Relaxed structures: TiPO4

In TiPO4, every Ti atom was replaced by V or Fe. Each began in the structure of TiPO4, and the atoms and the lattice relaxed within its symmetry.

TiPO4 (Cmcm), relaxed in PBE (CP2K):
{"group": "Cmcm", "cell": {"a": 5.499, "b": 8.106, "c": 5.966}, "sites": [["O", "8f", 0, 0.2418, 0.0374], ["O", "8g", 0.2327, 0.4632, 0.25], ["P", "4c", 0, 0.3481, 0.25], ["Ti", "4a", 0, 0, 0]]}

VPO4 (Cmcm), spin-polarized, not the ground state, relaxed in PBEsol (VASP):
{"group": "Cmcm", "cell": {"a": 5.207, "b": 7.813, "c": 6.277}, "sites": [["O", "8f", 0, 0.2431, 0.0465], ["O", "8g", 0.2466, 0.4663, 0.25], ["P", "4c", 0, 0.3497, 0.25], ["V", "4a", 0, 0, 0]]}

FePO4 (Cmcm), spin-polarized, not the ground state, relaxed in PBEsol (VASP):
{"group": "Cmcm", "cell": {"a": 5.269, "b": 7.808, "c": 6.283}, "sites": [["Fe", "4a", 0, 0, 0], ["O", "8f", 0, 0.2396, 0.0481], ["O", "8g", 0.2414, 0.4662, 0.25], ["P", "4c", 0, 0.349, 0.25]]}

FePO4 (Cmcm), spin-polarized, not the ground state, relaxed in PBE (CP2K):
{"group": "Cmcm", "cell": {"a": 5.298, "b": 7.913, "c": 6.492}, "sites": [["Fe", "4a", 0, 0, 0], ["O", "8f", 0, 0.2392, 0.0531], ["O", "8g", 0.2416, 0.4639, 0.25], ["P", "4c", 0, 0.3471, 0.25]]}
